Relaxed structures from a DFT study of P on S's site in HfS2 (P-3m1)

They can include metastable forms and reference structures, such as a clean host or a free molecule. Learned potentials proposed many of the starting structures, and made any amorphous part.

A periodic cell (Hf18PS35, charge -1), relaxed in r2SCAN+rVV10:
54
Lattice="10.8913 0 0 5.4457 9.4321 0 0 0 11.7602" pbc="T T T"
Hf 3.626 0.011 0.011
Hf 7.281 0.011 0.014
Hf 10.9 6.277 0.008
Hf 10.901 0.059 0.071
Hf 9.133 3.12 0.076
Hf 12.657 3.114 0.075
S 3.67 2.098 1.429
S 7.236 2.102 1.43
S 5.456 5.245 1.401
S 9.073 5.275 1.431
S 12.727 5.269 1.428
S 7.29 8.359 1.431
S 10.899 8.387 1.428
S 14.516 8.356 1.429
P 10.9 2.1 1.541
S 1.8 1.047 4.439
S 5.437 1.045 4.441
S 9.074 1.05 4.447
S 3.623 4.192 4.449
S 7.256 4.188 4.45
S 10.882 4.185 4.446
S 9.069 7.331 4.443
S 12.701 7.329 4.449
S 5.438 7.329 4.451
Hf 5.436 3.138 5.87
Hf 9.07 3.143 5.881
Hf 12.698 3.136 5.872
Hf 7.257 6.286 5.874
Hf 10.885 6.281 5.872
Hf 14.516 6.285 5.887
Hf 9.066 9.427 5.864
Hf 12.7 9.43 5.867
Hf 16.33 9.428 5.875
S 3.622 2.09 7.298
S 7.252 2.09 7.3
S 10.885 2.09 7.304
S 5.441 5.233 7.303
S 9.069 5.238 7.306
S 12.695 5.233 7.303
S 7.254 8.38 7.3
S 10.88 8.381 7.294
S 14.513 8.385 7.304
S 1.831 1.047 10.345
S 5.456 1.039 10.325
S 3.621 4.184 10.323
S 7.294 4.181 10.327
S 10.902 4.201 10.345
S 9.094 7.346 10.322
S 12.705 7.348 10.324
S 5.455 7.366 10.325
S 9.08 1.048 10.351
Hf 5.45 3.159 11.716
Hf 3.647 6.283 11.712
Hf 7.263 6.286 11.707

A periodic cell (Hf18PS35, charge +1), relaxed in r2SCAN+rVV10:
54
Lattice="10.8913 0 0 5.4457 9.4321 0 0 0 11.7602" pbc="T T T"
Hf 9.268 9.341 0.017
Hf 2.039 3.062 0.13
Hf 5.608 3.061 0.082
Hf 3.807 6.214 0.054
Hf 7.439 6.216 0.075
Hf 11.072 6.205 0.076
Hf 5.655 9.308 0.113
Hf 12.886 9.344 0.063
Hf 9.205 3.088 0.28
S 3.852 1.971 1.51
S 5.612 5.166 1.492
S 12.895 5.191 1.503
S 7.491 8.284 1.509
S 11.066 8.307 1.483
S 14.672 8.276 1.496
S 7.379 1.975 1.56
S 9.248 5.232 1.567
P 11.263 1.879 1.86
S 1.228 1.386 3.836
S 3.5 4.268 4.339
S 5.289 7.377 4.329
S 5.25 1.116 4.397
S 8.798 1.185 4.356
S 7.087 4.271 4.409
S 10.625 4.335 4.365
S 8.924 7.433 4.405
S 12.533 7.415 4.388
Hf 10.667 0.087 5.65
Hf 12.492 3.27 5.67
Hf 7.131 0.078 5.806
Hf 5.263 3.221 5.832
Hf 10.737 6.326 5.815
Hf 7.085 6.368 5.82
Hf 14.365 6.354 5.766
Hf 8.864 3.238 5.883
Hf 9.093 9.407 5.903
S 10.779 2.139 7.142
S 3.347 2.153 7.122
S 7.048 8.58 7.103
S 12.543 5.28 7.199
S 14.392 8.486 7.185
S 7.069 2.165 7.284
S 5.259 5.331 7.255
S 8.897 5.342 7.284
S 10.748 8.45 7.321
S 1.969 0.981 10.419
S 5.644 0.974 10.372
S 3.816 4.089 10.402
S 5.645 7.249 10.396
S 9.263 7.228 10.371
S 12.874 7.255 10.371
S 9.328 1.045 10.536
S 11.042 4.006 10.541
S 7.518 4.064 10.487

A periodic cell (Hf18PS35, charge +1, atomic moments summing to 1.2 μB), relaxed in r2SCAN+rVV10:
54
Lattice="10.8913 0 0 5.4457 9.4321 0 0 0 11.7602" pbc="T T T"
Hf 7.275 6.293 0.037
Hf 10.897 6.297 0.015
Hf 9.085 9.419 0.011
Hf 5.459 3.139 0.07
Hf 3.639 6.296 0.05
S 10.908 8.389 1.443
S 14.536 8.398 1.45
P 10.862 2.043 1.521
S 3.606 2.094 1.461
S 7.303 2.091 1.458
S 5.453 5.245 1.472
S 12.706 5.228 1.455
S 9.088 5.256 1.451
S 7.28 8.377 1.451
S 1.792 1.058 4.424
S 5.437 1.055 4.417
S 9.084 1.057 4.416
S 3.625 4.192 4.44
S 7.25 4.191 4.435
S 10.883 4.179 4.425
S 5.438 7.333 4.439
S 9.062 7.333 4.424
S 12.706 7.335 4.419
Hf 7.247 -0.001 5.843
Hf 10.885 6.291 5.847
Hf 9.076 9.431 5.85
Hf 5.44 3.142 5.867
Hf 9.061 3.147 5.876
Hf 12.704 3.148 5.88
Hf 7.252 6.284 5.868
Hf 14.513 6.288 5.871
Hf 16.33 9.427 5.877
S 3.623 2.086 7.299
S 7.255 2.083 7.298
S 10.881 2.096 7.304
S 5.434 5.236 7.308
S 9.079 5.245 7.298
S 12.688 5.246 7.302
S 7.262 8.389 7.296
S 10.885 8.387 7.282
S 14.501 8.393 7.295
S 3.661 4.193 10.338
S 7.227 4.205 10.334
S 10.902 4.177 10.345
S 5.452 7.274 10.323
S 9.085 7.336 10.335
S 12.728 7.333 10.341
S 1.808 1.063 10.351
S 5.456 1.07 10.355
S 9.121 1.072 10.361
Hf 1.873 3.185 11.734
Hf 9.035 3.201 11.735
Hf 5.469 9.354 11.721
Hf 12.71 9.423 11.757

A periodic cell (Hf18PS35, charge +3), relaxed in r2SCAN+rVV10:
54
Lattice="10.8913 0 0 5.4457 9.4321 0 0 0 11.7602" pbc="T T T"
Hf 5.445 3.045 0.087
Hf 3.631 6.164 0.066
Hf 10.853 6.189 0.054
Hf 9.025 9.326 0.058
Hf 7.237 6.237 0.15
Hf 16.192 9.217 0.232
S 10.873 8.283 1.44
S 3.616 2.032 1.476
S 12.652 5.033 1.453
S 5.425 5.096 1.519
S 9.051 5.151 1.503
S 14.286 8.09 1.498
S 7.413 1.758 1.573
S 7.219 8.318 1.574
P 9.516 1.62 2.096
S 9.27 1.317 4.2
S 1.903 1.199 4.376
S 5.527 1.184 4.38
S 3.707 4.314 4.425
S 7.341 4.316 4.413
S 10.979 4.312 4.41
S 5.521 7.459 4.395
S 9.149 7.456 4.39
S 12.782 7.463 4.387
Hf 0.174 0.093 5.839
Hf 3.699 0.136 5.786
Hf 7.219 0.066 5.843
Hf 3.708 6.416 5.847
Hf 7.328 6.412 5.809
Hf 10.974 6.401 5.795
Hf 1.909 3.281 5.881
Hf 5.519 3.279 5.861
Hf 9.163 3.38 5.906
S 7.388 2.179 7.218
S 10.937 2.189 7.245
S 14.601 8.594 7.184
S 3.714 2.195 7.281
S 5.523 5.374 7.287
S 9.16 5.414 7.293
S 12.778 5.375 7.28
S 7.355 8.52 7.267
S 10.965 8.514 7.267
S 3.718 4.043 10.299
S 12.679 7.117 10.293
S 5.417 0.97 10.379
S 10.878 4.026 10.401
S 7.198 4.124 10.393
S 9.006 7.251 10.391
S 9.119 0.973 10.49
S 5.398 7.27 10.454
S 1.613 0.944 10.571
Hf 12.639 9.183 11.614
Hf 1.993 3.136 11.663
Hf 9.004 3.198 11.718

A periodic cell (Hf18PS35, atomic moments summing to 0.6 μB), relaxed in r2SCAN+rVV10:
54
Lattice="10.8913 0 0 5.4457 9.4321 0 0 0 11.7602" pbc="T T T"
Hf 3.644 0.003 0.009
Hf 7.271 0.003 0.024
Hf 5.458 3.147 0.004
Hf 1.862 3.165 0.02
Hf 9.054 3.168 0.04
Hf 3.644 6.289 0
Hf 7.273 6.287 0.002
Hf 10.904 6.291 0.02
Hf 5.46 9.394 0.031
S 3.662 2.092 1.448
S 5.458 5.241 1.44
S 12.728 5.261 1.449
S 10.907 8.388 1.449
S 7.245 2.094 1.456
P 10.904 2.095 1.478
S 9.086 5.272 1.458
S 7.298 8.371 1.453
S 14.517 8.362 1.452
S 1.793 1.05 4.426
S 5.436 1.05 4.426
S 9.071 1.051 4.423
S 3.618 4.19 4.437
S 7.247 4.189 4.433
S 10.878 4.178 4.423
S 5.432 7.33 4.437
S 9.058 7.329 4.427
S 12.699 7.33 4.428
Hf 5.434 3.144 5.866
Hf 9.059 3.143 5.87
Hf 12.696 3.144 5.873
Hf 7.248 6.283 5.866
Hf 10.88 6.288 5.853
Hf 14.512 6.285 5.87
Hf 9.066 9.427 5.853
Hf 12.688 9.429 5.855
Hf 16.314 9.425 5.873
S 3.616 2.084 7.295
S 7.247 2.085 7.298
S 10.876 2.092 7.302
S 5.432 5.235 7.307
S 9.07 5.239 7.297
S 12.686 5.24 7.299
S 7.254 8.385 7.293
S 10.881 8.379 7.287
S 14.502 8.383 7.301
S 5.466 1.046 10.332
S 3.667 4.205 10.319
S 7.262 4.207 10.33
S 5.466 7.318 10.328
S 9.096 7.339 10.332
S 12.717 7.347 10.335
S 1.813 1.054 10.36
S 9.116 1.068 10.377
S 10.9 4.176 10.367

A periodic cell (Hf18PS35, charge +2, atomic moments summing to 0.5 μB), relaxed in r2SCAN+rVV10:
54
Lattice="10.8913 0 0 5.4457 9.4321 0 0 0 11.7602" pbc="T T T"
Hf 11.051 6.235 0.049
Hf 12.872 9.368 0.029
Hf 5.576 3.086 0.097
Hf 3.776 6.244 0.108
Hf 7.408 6.266 0.08
Hf 5.609 9.272 0.139
Hf 2.062 3.133 0.156
S 3.87 1.989 1.53
S 7.47 2.05 1.475
S 9.23 5.147 1.466
S 5.609 5.187 1.502
S 12.856 5.232 1.533
S 7.507 8.264 1.518
S 11.06 8.329 1.465
S 14.639 8.328 1.53
P 11.576 1.703 2.059
S 1.426 1.256 4.025
S 5.271 1.111 4.385
S 8.863 1.141 4.365
S 3.488 4.243 4.378
S 7.096 4.246 4.414
S 10.685 4.277 4.374
S 5.291 7.372 4.369
S 8.921 7.395 4.386
S 12.55 7.39 4.384
Hf 10.651 0.032 5.767
Hf 7.121 0.061 5.788
Hf 5.28 3.205 5.849
Hf 12.526 3.281 5.792
Hf 7.098 6.339 5.835
Hf 10.732 6.32 5.792
Hf 14.368 6.336 5.79
Hf 9.059 9.409 5.85
Hf 8.888 3.214 5.873
S 7.084 8.538 7.149
S 3.387 2.116 7.17
S 10.774 2.122 7.19
S 12.537 5.299 7.244
S 14.361 8.453 7.232
S 7.09 2.137 7.275
S 5.275 5.308 7.274
S 8.92 5.316 7.277
S 10.734 8.442 7.274
S 7.371 4.151 10.314
S 5.62 1.007 10.365
S 3.794 4.128 10.429
S 5.613 7.269 10.41
S 9.238 7.262 10.353
S 12.879 7.267 10.369
S 1.904 1.034 10.511
S 9.341 1.014 10.486
S 11.089 4.033 10.501
Hf 9.047 3.2 11.696
Hf 9.269 9.352 11.758

A periodic cell (Hf18PS35, charge +3), relaxed in r2SCAN+rVV10:
54
Lattice="10.8913 0 0 5.4457 9.4321 0 0 0 11.7602" pbc="T T T"
Hf 5.248 3.241 0.02
Hf 10.688 6.329 0.02
Hf 14.358 6.381 0.046
Hf 7.118 6.328 0.108
Hf 8.728 3.167 0.194
S 3.331 2.188 1.406
S 12.561 5.296 1.426
S 10.698 8.457 1.395
S 6.804 2.081 1.455
S 5.226 5.327 1.476
S 8.907 5.279 1.534
S 7.09 8.445 1.455
S 14.214 8.712 1.532
P 9.725 1.149 2.045
S 9.489 1.05 4.172
S 11.163 4.156 4.337
S 2.084 1.026 4.367
S 5.708 1.025 4.359
S 3.896 4.164 4.388
S 7.515 4.159 4.367
S 5.716 7.304 4.375
S 9.325 7.308 4.359
S 12.976 7.303 4.351
Hf 2.089 3.124 5.825
Hf 5.707 3.12 5.826
Hf 9.348 3.219 5.817
Hf 7.517 6.248 5.782
Hf 11.154 6.248 5.751
Hf 3.9 6.253 5.823
Hf 12.862 9.343 5.808
Hf 9.332 9.414 5.768
Hf 5.814 9.354 5.852
S 7.589 2.029 7.166
S 3.889 2.063 7.241
S 11.109 2.053 7.194
S 9.353 5.224 7.242
S 12.949 5.228 7.235
S 11.155 8.35 7.228
S 14.778 8.426 7.173
S 5.711 5.214 7.261
S 7.559 8.34 7.257
S 5.162 1.169 10.25
S 1.58 1.153 10.347
S 3.463 4.377 10.257
S 5.272 7.344 10.343
S 12.537 7.386 10.344
S 7.094 4.218 10.414
S 8.879 7.352 10.35
S 8.944 1.16 10.459
S 10.609 4.103 10.531
Hf 6.923 0.1 11.58
Hf 12.702 3.337 11.614
Hf 16.27 9.378 11.664
Hf 3.438 0.054 11.754

A periodic cell (Hf18PS35, charge +2, atomic moments summing to 0.5 μB), relaxed in r2SCAN+rVV10:
54
Lattice="10.8913 0 0 5.4457 9.4321 0 0 0 11.7602" pbc="T T T"
Hf 3.614 0.1 0.017
Hf 7.223 0.102 0.007
Hf 7.263 6.349 0.034
Hf 5.425 3.211 0.053
Hf 8.966 3.299 0.146
Hf 12.77 3.287 0.116
Hf 14.47 6.356 0.052
S 5.417 5.325 1.445
S 7.202 8.489 1.425
S 10.866 8.487 1.447
S 14.525 8.501 1.437
S 3.642 2.159 1.494
S 7.198 2.153 1.502
S 9.034 5.449 1.5
S 12.686 5.416 1.5
P 10.845 2.823 2.061
S 10.849 3.712 4.008
S 1.771 0.799 4.403
S 9.022 0.796 4.399
S 5.393 0.869 4.438
S 3.593 4.039 4.406
S 7.189 4.037 4.401
S 12.634 7.146 4.445
S 5.391 7.154 4.446
S 9.047 7.162 4.45
Hf 1.825 2.905 5.792
Hf 8.963 2.907 5.782
Hf 5.392 2.974 5.829
Hf 8.995 9.275 5.846
Hf 12.675 9.277 5.839
Hf 3.578 6.109 5.877
Hf 7.206 6.113 5.87
Hf 10.84 6.299 5.949
Hf 5.393 9.219 5.91
S 10.837 1.977 7.202
S 9.09 4.99 7.188
S 12.59 4.994 7.199
S 3.564 1.923 7.275
S 7.227 1.923 7.267
S 5.396 5.049 7.301
S 7.22 8.204 7.319
S 10.842 8.241 7.345
S 14.459 8.209 7.313
S 5.42 1.145 10.329
S 5.407 7.371 10.279
S 9.044 7.437 10.333
S 12.69 7.435 10.34
S 3.583 4.281 10.384
S 7.244 4.277 10.381
S 1.722 1.214 10.466
S 9.115 1.23 10.478
S 10.863 4.203 10.495
Hf 5.42 9.297 11.66
Hf 10.865 6.416 11.751

A periodic cell (Hf36PS71, charge -1), relaxed in r2SCAN+rVV10:
108
Lattice="10.8913 -6.2881 -5.8801 0 12.5762 -5.8801 10.8913 6.2881 5.8801" pbc="T T T"
S 10.897 -2.08 -7.305
S 9.087 1.055 -7.313
S 12.709 1.055 -7.314
S 7.267 4.196 -7.311
S 10.898 4.203 -7.311
S 14.528 4.196 -7.312
S 5.453 7.339 -7.311
S 9.083 7.34 -7.31
S 12.712 7.339 -7.311
S 16.343 7.339 -7.311
S 3.643 10.485 -7.314
S 7.274 10.479 -7.311
S 10.898 10.483 -7.311
S 14.521 10.479 -7.311
S 18.153 10.486 -7.315
Hf 10.899 -0.017 -5.872
Hf 5.454 3.141 -5.88
Hf 9.084 3.142 -5.877
Hf 12.712 3.141 -5.878
Hf 3.632 6.296 -5.88
Hf 7.268 6.291 -5.879
Hf 10.898 6.294 -5.877
Hf 14.528 6.291 -5.88
Hf 5.448 9.44 -5.878
Hf 9.085 9.434 -5.877
Hf 12.71 9.434 -5.877
Hf 16.348 9.44 -5.879
Hf 10.899 -6.212 -5.811
Hf 9.146 -3.176 -5.81
Hf 12.647 -3.178 -5.811
S 7.266 2.101 -4.455
S 14.531 2.101 -4.455
S 16.344 5.243 -4.451
S 3.638 8.385 -4.454
S 18.157 8.384 -4.455
S 9.073 -1.016 -4.433
S 12.725 -1.018 -4.436
S 10.898 2.104 -4.446
S 5.452 5.243 -4.45
S 9.083 5.246 -4.445
S 12.713 5.245 -4.446
S 7.269 8.388 -4.446
S 10.897 8.387 -4.439
S 14.527 8.387 -4.447
S 1.842 11.509 -4.434
S 5.456 11.528 -4.445
S 9.084 11.53 -4.446
S 12.711 11.53 -4.446
S 16.34 11.53 -4.446
S 19.956 11.509 -4.434
P 10.896 -4.189 -4.338
S 1.833 1.044 -1.425
S 5.454 1.046 -1.434
S 16.343 1.044 -1.434
S 19.966 1.047 -1.422
S 9.083 1.051 -1.431
S 12.713 1.051 -1.431
S 3.627 4.189 -1.426
S 7.274 4.198 -1.439
S 10.898 4.2 -1.43
S 14.524 4.198 -1.438
S 18.168 4.188 -1.427
S 5.458 7.343 -1.439
S 9.086 7.341 -1.436
S 12.71 7.341 -1.435
S 16.339 7.343 -1.437
S 7.272 10.481 -1.431
S 10.898 10.479 -1.434
S 14.524 10.481 -1.43
S 9.083 13.621 -1.437
S 12.714 13.621 -1.437
S 10.897 16.783 -1.426
Hf 3.621 0.013 0.008
Hf 7.261 0.004 0.002
Hf 10.898 0.003 0.001
Hf 14.534 0.005 0.002
Hf 18.177 0.013 0.008
Hf 9.075 3.149 -0.001
Hf 16.368 3.149 -0.015
Hf 5.429 3.151 -0.016
Hf 12.721 3.15 0
Hf 3.628 6.268 -0.017
Hf 7.265 6.289 -0.007
Hf 10.898 6.293 0.002
Hf 14.531 6.289 -0.007
Hf 18.169 6.267 -0.016
Hf 5.451 9.429 -0.001
Hf 9.084 9.434 0.002
Hf 12.712 9.435 0.003
Hf 7.272 12.584 0
Hf 10.899 12.582 -0.005
Hf 9.096 15.744 -0.016
Hf 12.698 15.744 -0.015
S 3.666 2.096 1.444
S 7.27 2.099 1.426
S 10.898 2.101 1.428
S 14.526 2.099 1.426
S 18.13 2.095 1.446
S 5.455 5.245 1.426
S 9.082 5.246 1.432
S 12.713 5.247 1.432
S 16.341 5.244 1.426
S 7.269 8.385 1.431
S 10.898 8.387 1.439
S 14.526 8.385 1.432
S 9.086 11.53 1.432
S 12.711 11.53 1.433
S 10.897 14.674 1.426

A periodic cell (Hf36PS71, charge +1), relaxed in r2SCAN+rVV10:
108
Lattice="10.8913 -6.2881 -5.8801 0 12.5762 -5.8801 10.8913 6.2881 5.8801" pbc="T T T"
Hf 10.871 6.235 -11.633
P 11.092 8.232 -9.899
S 12.079 7.662 -7.993
S 10.79 4.157 -7.442
S 14.489 4.2 -7.39
S 16.282 7.306 -7.39
S 8.818 7.403 -7.413
S 14.47 10.533 -7.44
S 10.674 10.617 -7.412
S 9.01 0.996 -7.289
S 12.615 1.01 -7.32
S 7.152 4.19 -7.347
S 5.319 7.346 -7.329
S 3.547 10.487 -7.318
S 7.137 10.516 -7.331
S 18.109 10.525 -7.319
S 10.797 -2.201 -7.073
Hf 10.688 6.324 -6.151
Hf 12.541 9.537 -6.151
Hf 8.987 3.143 -5.953
Hf 12.626 3.168 -5.984
Hf 16.244 9.436 -5.983
Hf 14.451 0.006 -5.86
Hf 14.656 6.175 -5.886
Hf 7.135 6.294 -5.911
Hf 5.348 9.437 -5.882
Hf 19.895 9.436 -5.863
Hf 8.937 9.476 -5.913
Hf 3.58 12.57 -5.874
Hf 12.71 -3.153 -5.752
Hf 7.182 0.023 -5.81
Hf 10.838 0.011 -5.805
Hf 18.085 12.564 -5.805
Hf 8.959 -3.112 -5.587
S 12.583 5.388 -4.73
S 10.856 8.368 -4.667
S 14.302 8.363 -4.73
S 9.031 5.293 -4.577
S 12.608 11.488 -4.577
S 10.837 2.182 -4.483
S 14.438 2.156 -4.503
S 5.355 5.234 -4.452
S 16.301 5.225 -4.463
S 7.18 8.39 -4.463
S 18.028 8.373 -4.504
S 8.998 11.541 -4.462
S 16.204 11.478 -4.483
S 12.673 -0.989 -4.385
S 7.204 2.147 -4.449
S 3.558 8.366 -4.443
S 1.822 11.462 -4.4
S 5.387 11.526 -4.445
S 19.869 11.473 -4.386
S 9.006 -0.957 -4.318
S 12.622 1.09 -1.466
S 5.375 7.316 -1.465
S 9.014 7.337 -1.454
S 7.213 10.472 -1.471
S 10.828 10.479 -1.455
S 9.027 13.64 -1.466
S 5.368 1.064 -1.438
S 8.973 1.099 -1.447
S 16.317 1.077 -1.409
S 3.56 4.188 -1.385
S 7.202 4.213 -1.445
S 10.826 4.21 -1.45
S 14.484 4.192 -1.419
S 12.647 7.335 -1.448
S 16.287 7.315 -1.419
S 14.442 10.474 -1.45
S 12.628 13.611 -1.447
S 10.829 16.777 -1.388
S 1.717 1.069 -1.342
S 18.165 4.149 -1.27
S 19.979 1.129 -1.193
Hf 14.448 0.025 -0.071
Hf 5.411 9.363 -0.072
Hf 7.273 12.586 -0.072
Hf 7.178 0.028 -0.002
Hf 10.791 0.053 -0.028
Hf 5.391 3.159 0.004
Hf 9.007 3.167 -0.002
Hf 12.628 3.167 -0.014
Hf 7.214 6.281 -0.006
Hf 10.831 6.299 -0.013
Hf 14.451 6.293 0.009
Hf 9.021 9.428 -0.027
Hf 12.635 9.425 -0.012
Hf 16.247 9.434 -0.014
Hf 10.844 12.567 -0.007
Hf 14.437 12.57 -0.003
Hf 12.635 15.705 0.001
Hf 16.247 3.146 0.07
S 7.21 2.114 1.438
S 10.82 2.124 1.429
S 14.418 2.067 1.432
S 12.632 5.249 1.434
S 5.394 5.264 1.433
S 9.012 5.269 1.437
S 7.188 8.404 1.417
S 10.819 8.39 1.428
S 14.446 8.391 1.434
S 8.992 11.529 1.416
S 12.619 11.516 1.437
S 10.815 14.651 1.431
S 3.66 2.069 1.481
S 16.244 5.258 1.476
S 18.009 2.058 1.562

A periodic cell (Hf36PS71, charge +3), relaxed in r2SCAN+rVV10:
108
Lattice="10.8913 -6.2881 -5.8801 0 12.5762 -5.8801 10.8913 6.2881 5.8801" pbc="T T T"
P 9.513 7.868 -9.611
S 9.169 7.412 -7.516
S 7.194 4.112 -7.355
S 18.095 10.306 -7.361
S 12.66 0.945 -7.262
S 9.024 0.958 -7.28
S 10.857 4.115 -7.339
S 14.49 4.091 -7.315
S 16.293 7.229 -7.332
S 5.358 7.295 -7.344
S 12.693 7.284 -7.345
S 7.201 10.435 -7.308
S 10.86 10.447 -7.314
S 14.473 10.415 -7.305
S 10.831 -2.231 -7.152
S 3.522 10.449 -7.234
Hf 18.081 12.323 -5.961
Hf 9.031 3.1 -5.914
Hf 12.668 3.067 -5.9
Hf 7.095 6.183 -5.942
Hf 10.956 6.197 -5.902
Hf 14.506 6.194 -5.905
Hf 16.262 9.294 -5.871
Hf 5.383 9.389 -5.873
Hf 12.667 9.373 -5.872
Hf 7.189 12.524 -5.881
Hf 10.864 12.534 -5.882
Hf 7.197 0.007 -5.798
Hf 10.84 -0.027 -5.797
Hf 14.533 0.004 -5.794
Hf 1.771 9.312 -5.774
Hf 9.044 9.487 -5.841
Hf 3.537 12.511 -5.761
Hf 14.487 12.48 -5.85
Hf 21.616 12.303 -5.638
S 9.019 5.271 -4.581
S 5.413 5.189 -4.483
S 12.664 5.175 -4.455
S 7.259 8.279 -4.542
S 10.818 8.294 -4.493
S 9.003 -1.072 -4.364
S 12.676 -1.147 -4.416
S 14.461 2.05 -4.403
S 7.212 2.092 -4.429
S 10.831 2.074 -4.428
S 16.274 5.142 -4.434
S 18.061 8.226 -4.447
S 3.607 8.285 -4.416
S 14.457 8.283 -4.444
S 19.737 11.186 -4.391
S 16.288 11.404 -4.446
S 5.406 11.453 -4.405
S 9.034 11.494 -4.427
S 12.662 11.456 -4.431
S 1.74 11.425 -4.296
S 3.664 4.165 -1.453
S 9.025 13.45 -1.452
S 5.337 0.987 -1.358
S 9.023 0.996 -1.409
S 12.685 1.005 -1.391
S 7.216 4.121 -1.401
S 10.873 4.117 -1.387
S 14.466 4.135 -1.388
S 18.075 4.125 -1.356
S 5.402 7.241 -1.41
S 9.038 7.235 -1.402
S 12.674 7.235 -1.388
S 16.276 7.236 -1.395
S 7.215 10.35 -1.435
S 10.845 10.372 -1.42
S 14.452 10.401 -1.442
S 12.632 13.578 -1.409
S 16.343 1.018 -1.347
S 10.824 16.697 -1.326
S 19.998 0.999 -1.211
S 1.585 0.989 -1.134
Hf 1.999 3.208 -0.083
Hf 9.042 3.085 0.025
Hf 16.152 3.151 0.011
Hf 19.817 3.224 0.034
Hf 7.228 6.221 0.047
Hf 9.028 9.33 0.027
Hf 16.264 9.348 -0.036
Hf 5.427 9.358 0.013
Hf 12.646 9.355 0.017
Hf 7.215 12.452 0
Hf 10.829 12.453 0.028
Hf 14.428 12.5 -0.029
Hf 9.011 15.517 -0.015
Hf 5.48 3.079 0.084
Hf 12.623 3.072 0.092
Hf 10.843 6.22 0.059
Hf 14.444 6.255 0.104
S 7.233 2.013 1.481
S 10.84 2.02 1.489
S 14.515 2.022 1.487
S 3.568 2.089 1.49
S 5.417 5.178 1.496
S 9.031 5.163 1.482
S 12.655 5.171 1.513
S 16.294 5.157 1.498
S 7.215 8.306 1.476
S 10.852 8.314 1.475
S 14.492 8.341 1.478
S 9.022 11.423 1.46
S 12.675 11.443 1.452
S 10.818 14.534 1.469
S 18.32 1.76 1.624

A periodic cell (Hf36PS71, atomic moments summing to 0.6 μB), relaxed in r2SCAN+rVV10:
108
Lattice="10.8913 -6.2881 -5.8801 0 12.5762 -5.8801 10.8913 6.2881 5.8801" pbc="T T T"
Hf 10.898 6.274 -11.726
S 10.898 -2.109 -7.276
S 9.085 1.046 -7.305
S 12.714 1.044 -7.307
S 7.266 4.191 -7.316
S 10.9 4.196 -7.315
S 14.536 4.19 -7.316
S 5.45 7.334 -7.316
S 9.09 7.34 -7.331
S 12.709 7.341 -7.328
S 16.352 7.336 -7.317
S 3.638 10.48 -7.306
S 7.272 10.479 -7.316
S 10.9 10.472 -7.331
S 14.529 10.481 -7.316
S 18.163 10.484 -7.308
Hf 7.265 0.001 -5.869
Hf 10.9 0.006 -5.859
Hf 5.45 3.144 -5.877
Hf 9.084 3.147 -5.882
Hf 12.717 3.145 -5.884
Hf 3.635 6.286 -5.876
Hf 7.269 6.289 -5.891
Hf 10.898 6.292 -5.883
Hf 14.535 6.289 -5.892
Hf 1.825 9.422 -5.871
Hf 5.457 9.431 -5.881
Hf 9.086 9.43 -5.883
Hf 12.715 9.434 -5.883
Hf 16.346 9.432 -5.882
Hf 3.645 12.573 -5.861
Hf 18.152 12.572 -5.86
Hf 9.07 -3.134 -5.845
Hf 12.73 -3.131 -5.847
S 9.085 5.25 -4.452
S 12.715 5.25 -4.457
S 16.342 5.243 -4.45
S 7.278 8.381 -4.452
S 14.524 8.381 -4.454
S 9.092 11.524 -4.455
S 12.709 11.526 -4.454
P 10.901 -4.188 -4.382
S 9.077 -1.023 -4.428
S 12.724 -1.021 -4.428
S 7.268 2.107 -4.444
S 10.9 2.111 -4.441
S 14.534 2.107 -4.445
S 5.461 5.246 -4.449
S 3.65 8.378 -4.442
S 10.901 8.386 -4.448
S 18.153 8.379 -4.443
S 1.84 11.507 -4.433
S 5.468 11.521 -4.441
S 16.332 11.52 -4.438
S 19.957 11.511 -4.43
S 1.812 1.057 -1.395
S 5.453 1.051 -1.427
S 9.085 1.054 -1.435
S 12.717 1.053 -1.436
S 16.349 1.051 -1.428
S 19.984 1.056 -1.394
S 3.653 4.199 -1.418
S 7.276 4.201 -1.43
S 10.901 4.199 -1.429
S 14.529 4.197 -1.427
S 18.151 4.199 -1.418
S 5.461 7.339 -1.429
S 9.088 7.34 -1.431
S 12.713 7.34 -1.43
S 16.339 7.34 -1.426
S 7.276 10.479 -1.431
S 10.9 10.478 -1.43
S 14.524 10.478 -1.429
S 9.087 13.619 -1.428
S 12.713 13.612 -1.428
S 10.902 16.757 -1.416
Hf 7.271 0 -0.002
Hf 10.901 0.002 -0.012
Hf 14.531 0.002 -0.002
Hf 5.463 3.149 0.009
Hf 12.717 3.15 0.002
Hf 16.344 3.147 0.011
Hf 9.084 3.152 0.003
Hf 3.644 6.291 0.009
Hf 7.276 6.294 0.007
Hf 10.9 6.294 0.006
Hf 14.525 6.291 0.008
Hf 5.461 9.43 0.002
Hf 9.088 9.432 0.007
Hf 12.712 9.432 0.007
Hf 7.275 12.575 0.003
Hf 10.898 12.57 0.008
Hf 9.085 15.717 0.01
S 3.666 2.094 1.448
S 7.28 2.092 1.437
S 10.9 2.091 1.429
S 14.523 2.094 1.437
S 5.465 5.248 1.442
S 9.089 5.245 1.444
S 12.71 5.243 1.444
S 16.336 5.245 1.444
S 7.275 8.388 1.445
S 10.899 8.386 1.447
S 14.527 8.388 1.443
S 9.083 11.524 1.445
S 12.714 11.526 1.444
S 10.899 14.662 1.443
S 18.137 2.089 1.452
